Relaxed structures: ZnTe

Films of ZnTe with (11-20) faces were cut to different thicknesses. Each has the bulk's composition, and bare surfaces. The in-plane lattice was held at the bulk's, and all atoms relaxed.

The (11-20) surface of ZnTe (P63mc), 4.3 Å film, relaxed in PBE (GPAW):
8
Lattice="7.1534 0 0 0 7.5312 0 0 0 15.1739" pbc="T T F"
Te 4.604 1.206 6.293
Te 1.028 6.325 6.293
Zn 7.02 0.934 7.238
Zn 3.443 6.598 7.238
Zn 3.443 2.832 7.936
Zn 7.02 4.699 7.936
Te 1.028 2.56 8.881
Te 4.604 4.971 8.881
